Relaxed structures: CdHgSeTe

A uniaxial stress strained CdHgSeTe along [0001]. Positive strain is tensile. Indices refer to the conventional cell of the ordered crystal (P3m1). The atoms and the rest of the lattice relaxed, so that the only stress is the imposed one.

CdHgSeTe (P3m1), -0.5% uniaxial strain along [0001], relaxed in PBEsol (VASP):
{"group": "P3m1", "cell": {"a": 4.468, "c": 7.264}, "sites": [["Cd", "1c", "2/3", "1/3", 0.4828], ["Hg", "1b", "1/3", "2/3", 0.0144], ["Se", "1b", "1/3", "2/3", 0.3808], ["Te", "1c", "2/3", "1/3", 0.8719]]}

CdHgSeTe (P3m1), -1% uniaxial strain along [0001], relaxed in PBEsol (VASP):
{"group": "P3m1", "cell": {"a": 4.475, "c": 7.227}, "sites": [["Cd", "1c", "2/3", "1/3", 0.482], ["Hg", "1b", "1/3", "2/3", 0.0138], ["Se", "1b", "1/3", "2/3", 0.3817], ["Te", "1c", "2/3", "1/3", 0.8724]]}

CdHgSeTe (P3m1), -1.5% uniaxial strain along [0001], relaxed in PBEsol (VASP):
{"group": "P3m1", "cell": {"a": 4.482, "c": 7.191}, "sites": [["Cd", "1c", "2/3", "1/3", 0.4812], ["Hg", "1b", "1/3", "2/3", 0.0131], ["Se", "1b", "1/3", "2/3", 0.3826], ["Te", "1c", "2/3", "1/3", 0.873]]}

CdHgSeTe (P3m1), -1.5% uniaxial strain along [0001], other dimensions held, relaxed in PBEsol (VASP):
{"group": "P3m1", "cell": {"a": 4.461, "c": 7.191}, "sites": [["Cd", "1c", "2/3", "1/3", 0.4816], ["Hg", "1b", "1/3", "2/3", 0.0138], ["Se", "1b", "1/3", "2/3", 0.3823], ["Te", "1c", "2/3", "1/3", 0.8724]]}
